Relaxed structures: ZrGe

Films of ZrGe with (010) faces were cut to different thicknesses. Each has the bulk's composition, and bare surfaces. The in-plane lattice was held at the bulk's, and all atoms relaxed.

ZrGe (Pnma), relaxed in PBE (Quantum ESPRESSO):
{"group": "Pnma", "cell": {"a": 7.106, "b": 3.941, "c": 5.424}, "sites": [["Ge", "4c", 0.0477, 0.25, 0.1541], ["Zr", "4c", 0.1773, 0.25, 0.6325]]}

The (010) surface of ZrGe (Pnma), 3.9 Å film, relaxed in PBE (Quantum ESPRESSO):
8
Lattice="5.4234 0 0 0 7.1066 0 0 0 14.9705" pbc="T T F"
Ge 0.557 0.271 6.348
Ge 2.154 3.824 6.348
Zr 3.333 1.259 6.703
Zr 4.802 4.812 6.703
Zr 0.621 2.294 8.267
Zr 2.091 5.848 8.267
Ge 3.269 3.282 8.623
Ge 4.866 6.836 8.623

The (010) surface of ZrGe (Pnma), 5.9 Å film, relaxed in PBE (Quantum ESPRESSO):
12
Lattice="5.4234 0 0 0 7.1066 0 0 0 16.9409" pbc="T T F"
Ge 0.549 0.313 6.364
Ge 2.163 3.866 6.364
Zr 3.256 1.256 6.692
Zr 4.88 4.809 6.692
Zr 0.693 2.301 8.47
Ge 3.515 3.269 8.47
Zr 2.019 5.854 8.47
Ge 4.62 6.822 8.47
Zr 3.256 1.256 10.249
Zr 4.88 4.809 10.249
Ge 0.549 0.313 10.577
Ge 2.163 3.866 10.577

The (010) surface of ZrGe (Pnma), 7.9 Å film, relaxed in PBE (Quantum ESPRESSO):
16
Lattice="5.4234 0 0 0 7.1066 0 0 0 18.9114" pbc="T T F"
Ge 0.536 0.267 6.395
Ge 2.176 3.82 6.395
Zr 3.279 1.214 6.714
Zr 4.856 4.767 6.714
Zr 0.697 2.274 8.404
Zr 2.015 5.827 8.404
Ge 3.532 3.218 8.507
Ge 4.603 6.772 8.507
Ge 0.821 0.335 10.404
Ge 1.891 3.888 10.404
Zr 3.409 1.279 10.508
Zr 4.726 4.833 10.508
Zr 0.567 2.34 12.197
Zr 2.144 5.893 12.197
Ge 3.248 3.287 12.516
Ge 4.888 6.84 12.516
